Relaxed structures: Si5C4Sn

Hydrostatic pressure was applied to Si5C4Sn. The atoms and the lattice relaxed at each pressure.

Si5C4Sn (R3m), unstable to distortion according to a learned potential, relaxed in rev-vdW-DF2 (VASP):
{"group": "R3m", "cell": {"a": 3.082, "c": 48.787}, "sites": [["C", "3a", 0, 0, 0.1704], ["C", "3a", 0, 0, 0.2978], ["C", "3a", 0, 0, 0.3302], ["C", "3a", 0, 0, 0.555], ["Si", "3a", 0, 0, 0.5157], ["Si", "3a", 0, 0, 0.6783], ["Si", "3a", 0, 0, 0.7274], ["Si", "3a", 0, 0, 0.9011], ["Si", "3a", 0, 0, 0.95], ["Sn", "3a", 0, 0, 0.1239]]}

Si5C4Sn (R3m), at 1.5 GPa, relaxed in rev-vdW-DF2 (VASP):
{"group": "R3m", "cell": {"a": 3.072, "c": 48.428}, "sites": [["C", "3a", 0, 0, 0.17], ["C", "3a", 0, 0, 0.298], ["C", "3a", 0, 0, 0.3306], ["C", "3a", 0, 0, 0.5548], ["Si", "3a", 0, 0, 0.5153], ["Si", "3a", 0, 0, 0.6787], ["Si", "3a", 0, 0, 0.728], ["Si", "3a", 0, 0, 0.901], ["Si", "3a", 0, 0, 0.9501], ["Sn", "3a", 0, 0, 0.1233]]}

Si5C4Sn (R3m), at 3 GPa, relaxed in rev-vdW-DF2 (VASP):
{"group": "R3m", "cell": {"a": 3.062, "c": 48.184}, "sites": [["C", "3a", 0, 0, 0.4453], ["C", "3a", 0, 0, 0.6692], ["C", "3a", 0, 0, 0.7019], ["C", "3a", 0, 0, 0.8303], ["Si", "3a", 0, 0, 0.0498], ["Si", "3a", 0, 0, 0.099], ["Si", "3a", 0, 0, 0.2716], ["Si", "3a", 0, 0, 0.3211], ["Si", "3a", 0, 0, 0.4849], ["Sn", "3a", 0, 0, 0.8771]]}

Si5C4Sn (R3m), at 4.5 GPa, relaxed in rev-vdW-DF2 (VASP):
{"group": "R3m", "cell": {"a": 3.052, "c": 47.968}, "sites": [["C", "3a", 0, 0, 0.4454], ["C", "3a", 0, 0, 0.669], ["C", "3a", 0, 0, 0.7018], ["C", "3a", 0, 0, 0.8305], ["Si", "3a", 0, 0, 0.0498], ["Si", "3a", 0, 0, 0.099], ["Si", "3a", 0, 0, 0.2714], ["Si", "3a", 0, 0, 0.3208], ["Si", "3a", 0, 0, 0.485], ["Sn", "3a", 0, 0, 0.8774]]}
